Relaxed structures: Mn2PBr

Hydrostatic pressure was applied to Mn2PBr. The atoms and the lattice relaxed at each pressure.

Mn2PBr (R3m), at 1.5 GPa, spin-polarized, relaxed in rev-vdW-DF2 (VASP):
{"group": "R3m", "cell": {"a": 3.439, "c": 21.708}, "sites": [["Br", "3a", 0, 0, 0.6263], ["Mn", "3a", 0, 0, 0.0338], ["Mn", "3a", 0, 0, 0.4402], ["P", "3a", 0, 0, 0.1497]]}

Mn2PBr (R3m), at 3 GPa, spin-polarized, relaxed in rev-vdW-DF2 (VASP):
{"group": "R3m", "cell": {"a": 3.411, "c": 21.342}, "sites": [["Br", "3a", 0, 0, 0.3751], ["Mn", "3a", 0, 0, 0.5598], ["Mn", "3a", 0, 0, 0.9664], ["P", "3a", 0, 0, 0.8487]]}

Mn2PBr (R3m), at 6 GPa, spin-polarized, relaxed in rev-vdW-DF2 (VASP):
{"group": "R3m", "cell": {"a": 3.36, "c": 20.882}, "sites": [["Br", "3a", 0, 0, 0.3773], ["Mn", "3a", 0, 0, 0.5598], ["Mn", "3a", 0, 0, 0.9666], ["P", "3a", 0, 0, 0.8463]]}
